Ca4AlGa3O10 (C2)

This crystal was modelled from Ca2Ga2O5 (Ima2) by replacing 25% of the Ga by Al in an ordered pattern.

Method
The geometry is from r2SCAN (VASP, 520 eV cutoff) under symmetry constraints. Single-point runs followed with the hybrid HSE06 (VASP). Values from PBEsol (VASP) follow a separate relaxation.

Computing times, on virtual CPUs of a shared Intel Xeon server
Method | k-points | One run
r2SCAN (VASP) | 4×4×4 | 3.8 min on 6 CPUs
PBEsol (VASP) | 4×4×4 | 3.8 min on 2 CPUs
mBJ (VASP) | 4×4×4 | 7.6 min on 2 CPUs
N12-SX (VASP) | 2×2×2 | 6.3 min on 8 CPUs
HSE06 (VASP) | 2×2×2 | 7 min on 8 CPUs
One run is the wall time to compute the 18-atom cell from scratch, at fixed geometry with those k-points, plus any analysis of its bands, orbitals and charges, which differs between methods.

Properties
Method | Band gap (eV) | Formation energy (eV/atom) | Volume per atom (Å³) | Harmonic-mean electron mass (m_e)
r2SCAN | 3.28 | −2.834 | 11.89 | 0.388
HSE06 | 4.36 | n/a | n/a | n/a
PBEsol | 2.70 | −2.664 | 11.80 | 0.367

In r2SCAN the gap is direct; the valence edge is mainly O p.

Stability
At 0 K, the machine-learned potential MACE-MPA-0+D3(BJ) finds no imaginary vibration in a supercell of 72 atoms.

Structure
The crystal is monoclinic (C2). Its primitive cell in extended XYZ format, in Å:
18
Lattice="0 0 5.3045 0.0103 5.4948 0 -7.3407 2.7341 2.6522" pbc="T T T"
O -3.666 6.135 4.704
O -3.665 2.094 2.052
O -7.164 6.863 3.918
O -0.167 1.366 1.266
O -0.169 1.33 3.876
O -7.162 6.899 6.529
O -5.343 3.058 5.104
O -1.987 5.171 2.452
O -2.082 3.108 5.067
O -5.249 5.121 2.415
Ca -5.781 2.869 2.61
Ca -1.549 5.36 5.262
Ca -1.558 2.887 2.618
Ca -5.773 5.341 5.271
Al 0 0 2.564
Ga 0.005 2.747 5.217
Ga -3.634 5.871 2.825
Ga -3.696 2.358 5.477

Ca has 7 O at 2.32 to 2.54 Å; Al has 6 O at 1.88 to 2.03 Å.